Relaxed structures: Co2NiCuAl4

Superlattices of Co2NiCuAl4 and Co2NiCuIn4 were built with (010) interfaces. Each has n planes of Al and then n of In, and n was varied. Indices refer to the conventional cell of the ordered crystal (Pmm2). Each stands free: its atoms and lattice relaxed, so the two kinds of layer share one in-plane lattice. The two pure crystals are given unstrained, in the same structure.

Co2NiCuAl2In2 (Pmm2), 1 + 1 superlattice, spin-polarized, relaxed in HSE06 (doubtful):
{"group": "Pmm2", "cell": {"a": 3.156, "b": 4.236, "c": 8.518}, "sites": [["Al", "1d", 0.5, 0.5, 0.0013], ["Al", "1d", 0.5, 0.5, 0.5025], ["Co", "1a", 0, 0, 0.4963], ["Co", "1b", 0, 0.5, 0.7632], ["Cu", "1a", 0, 0, 0.0019], ["In", "1c", 0.5, 0, 0.2545], ["In", "1c", 0.5, 0, 0.7444], ["Ni", "1b", 0, 0.5, 0.2359]]}

Co2NiCuAl2In2 (Pm), 2 + 2 superlattice, spin-polarized, relaxed in HSE06 (doubtful):
{"group": "Pm", "cell": {"a": 8.534, "b": 3.113, "c": 8.563, "beta": 90.59}, "sites": [["Al", "1b", 0.5104, 0.5, 0.2651], ["Al", "1b", 0.5138, 0.5, 0.7346], ["Al", "1b", 0.7355, 0.5, 0.0027], ["Al", "1b", 0.7411, 0.5, 0.4962], ["Co", "1a", 0.2725, 0, 0.2422], ["Co", "1a", 0.5177, 0, 0.5008], ["Co", "1a", 0.7337, 0, 0.2387], ["Co", "1a", 0.9791, 0, 0.5066], ["Cu", "1a", 0.5077, 0, 0.992], ["Cu", "1a", 0.9718, 0, 0.0036], ["In", "1b", 0.2506, 0.5, 0.9932], ["In", "1b", 0.2581, 0.5, 0.5025], ["In", "1b", 0.9922, 0.5, 0.2573], ["In", "1b", 0.9948, 0.5, 0.7496], ["Ni", "1a", 0.2846, 0, 0.7496], ["Ni", "1a", 0.7363, 0, 0.7652]]}

Co2NiCuIn4 (Pmm2), spin-polarized, relaxed in HSE06 (doubtful):
{"group": "Pmm2", "cell": {"a": 3.233, "b": 4.491, "c": 9.009}, "sites": [["Co", "1a", 0, 0, 0.5048], ["Co", "1b", 0, 0.5, 0.2378], ["Cu", "1a", 0, 0, 0.0037], ["In", "1c", 0.5, 0, 0.2566], ["In", "1c", 0.5, 0, 0.7484], ["In", "1d", 0.5, 0.5, 0.5062], ["In", "1d", 0.5, 0.5, 0.9907], ["Ni", "1b", 0, 0.5, 0.7518]]}
